Relaxed structures: Co2Pt2Ni3

In Co2Pt2Ni3, a fraction x of the Ni atoms was replaced by Rh. Every composition used one cell of 14 atoms with 6 of these sites, and the atoms and the lattice relaxed.

Co2Pt2Ni3 (Cm), spin-polarized, relaxed in PBEsol (VASP):
{"group": "Cm", "cell": {"a": 4.51, "b": 2.6, "c": 14.473, "beta": 95.94}, "sites": [["Co", "2a", 0.2847, 0, 0.854], ["Co", "2a", 0.3615, 0.5, 0.5843], ["Ni", "2a", 0.0727, 0.5, 0.7183], ["Ni", "2a", 0.4287, 0, 0.2858], ["Ni", "2a", 0.4952, 0.5, 0.9857], ["Pt", "2a", 0.1452, 0, 0.4353], ["Pt", "2a", 0.212, 0.5, 0.1365]]}

Co2Pt2Rh3 (Cm), spin-polarized, relaxed in PBEsol (VASP):
{"group": "Cm", "cell": {"a": 4.627, "b": 2.669, "c": 15.115, "beta": 95.79}, "sites": [["Co", "2a", 0.2841, 0, 0.853], ["Co", "2a", 0.3598, 0.5, 0.5789], ["Pt", "2a", 0.1467, 0, 0.44], ["Pt", "2a", 0.2127, 0.5, 0.1382], ["Rh", "2a", 0.0718, 0.5, 0.7153], ["Rh", "2a", 0.43, 0, 0.2884], ["Rh", "2a", 0.4949, 0.5, 0.9861]]}
